Computed properties of Sr3CaO4 (Cmmm)

The starting structure is a calculated one from the Alexandria database (agm006009617).

The geometry is from r2SCAN (VASP, 520 eV cutoff) under symmetry constraints. Single-point runs followed with the hybrid HSE06 (VASP). Values from PBEsol (VASP) and the machine-learned potential MACE-MPA-0 follow a separate relaxation.

Computing times, on virtual CPUs of a shared Intel Xeon server
Method | k-points | One run
r2SCAN (VASP) | 4×4×7 | 2.4 min on 1 CPU
PBEsol (VASP) | 4×4×7 | 82 s on 1 CPU
mTASK (VASP) | 4×4×7 | 13 min on 1 CPU
PBE0 (VASP) | 3×3×4 | 2.5 min on 16 CPUs
HSE06 (VASP) | 3×3×4 | 2.4 min on 16 CPUs
MACE-MPA-0 | n/a | under 1 s on 1 CPU
One run is the wall time to compute the 8-atom cell from scratch, at fixed geometry with those k-points, plus any analysis of its bands, orbitals and charges, which differs between methods.

The crystal is orthorhombic (Cmmm). Its primitive cell in POSCAR format:
Sr3CaO4
1.0
3.5974 -5.0834 0
3.5974 5.0834 0
0 0 3.5946
O Ca Sr
4 1 3
Direct
0.2589 0.2589 0.5
0.7411 0.7411 0.5
0.745 0.255 0
0.255 0.745 0
0.5 0.5 0
0 0 0
0 0.5 0.5
0.5 0 0.5

Sr has 6 O at 2.54 to 2.59 Å; Ca has 6 O at 2.49 to 2.50 Å.

Property | r2SCAN | HSE06 | PBEsol | MACE-MPA-0
Band gap (eV) | 3.75 | 4.80 | 3.14 | n/a
Formation energy (eV/atom) | −3.045 | n/a | −2.866 | −2.892
Volume per atom (Å³) | 16.43 | n/a | 16.10 | 16.72
Mean static permittivity | n/a | n/a | 20.6 | n/a
Bulk modulus (GPa) | 98 | n/a | 98 | 88
Harmonic-mean hole mass (m_e) | 0.89 | n/a | 0.82 | n/a
Mean electronic permittivity | n/a | n/a | 3.89 | n/a
Shear modulus (GPa) | 64 | n/a | 63 | 59
Debye temperature from elasticity (K) | 482 | n/a | 477 | 463
Highest TO phonon at Γ (cm⁻¹) | n/a | n/a | 455 | 435

In r2SCAN the gap is nearly direct; the valence edge is mainly O p; the conduction edge is mainly Sr d. TASK in the program GPAW has no result, as it didn't converge within the allowed steps.

At 0 K, PBEsol finds no imaginary vibration at the zone centre.